Computed properties of Ta4MnSi (P4/mcc)

The starting structure is a calculated one from the Alexandria database (agm002241985).

Method
VASP relaxed the cell in r2SCAN, with PBE PAW potentials (Si, Mn_pv, Ta_pv), a 500 eV cutoff, Gaussian smearing of 0.1 eV. A copy was also relaxed with PBEsol (VASP) and the machine-learned potential SevenNet-l3i5.

Computing times, on virtual CPUs of a shared Intel Xeon server
Method | k-points | One run
r2SCAN (VASP) | 5×5×7 | not given
r2SCAN (GPAW) | 5×5×7 | 2.9 min on 8 CPUs
PBEsol (VASP) | 5×5×7 | not given
TASK (VASP) | 5×5×7 | not given
SevenNet-l3i5 | n/a | under 1 s on 1 CPU
PBEsol+DMFT (w2dynamics) | 8×6×6 | not given
One run is the wall time to compute the 12-atom cell from scratch, at fixed geometry with those k-points, plus any analysis of its bands, orbitals and charges, which differs between methods. DMFT's k-points and times are for primitive cells, which can have fewer atoms, and one run covers its bands and all the iterations of its loop.

The properties listed below are for a state with no moment on Mn. The formation energy's elemental references include antiferromagnetic fcc Mn. The density of states is a broadened average over interpolated bands, and can be 20% or more from the value at the Fermi level itself.

Structure
The crystal is tetragonal (P4/mcc). Its primitive cell in POSCAR format:
Ta4MnSi
1.0
6.2101 0 0
0 6.2101 0
0 0 5.0097
Si Mn Ta
2 2 8
Direct
0.5 0.5 0.25
0.5 0.5 0.75
0 0 0.25
0 0 0.75
0.1541 0.3314 0
0.8459 0.6686 0
0.6686 0.1541 0
0.3314 0.8459 0
0.1541 0.6686 0.5
0.8459 0.3314 0.5
0.6686 0.8459 0.5
0.3314 0.1541 0.5

Properties
Property | r2SCAN | PBEsol | SevenNet-l3i5
Formation energy (eV/atom) | −0.232 | −0.309 | −0.306
Volume per atom (Å³) | 16.10 | 15.82 | 16.21
Bulk modulus (GPa) | n/a | 218 | 195
Density of states within 0.4 eV of E_F (states/eV per atom) | 0.93 | 1.01 | n/a
Shear modulus (GPa) | n/a | 88 | 43
Debye temperature from elasticity (K) | n/a | 331 | 236

It has no band gap in r2SCAN, and the states at the Fermi level are mainly Ta d and Mn d. Dynamical mean-field theory (PBEsol+DMFT in w2dynamics; U = 6 eV and J = 0.76 eV on Mn d) describes the paramagnet at 600 K. Such results depend on U and J. The paramagnet is a Fermi liquid. It has a mass enhancement of 1.2 and no large unscreened d moment.

Stability
At 0 K, PBEsol finds no imaginary vibration at the zone centre, though SevenNet-l3i5 finds it unstable, with imaginary vibration at the zone centre (down to 129i cm⁻¹).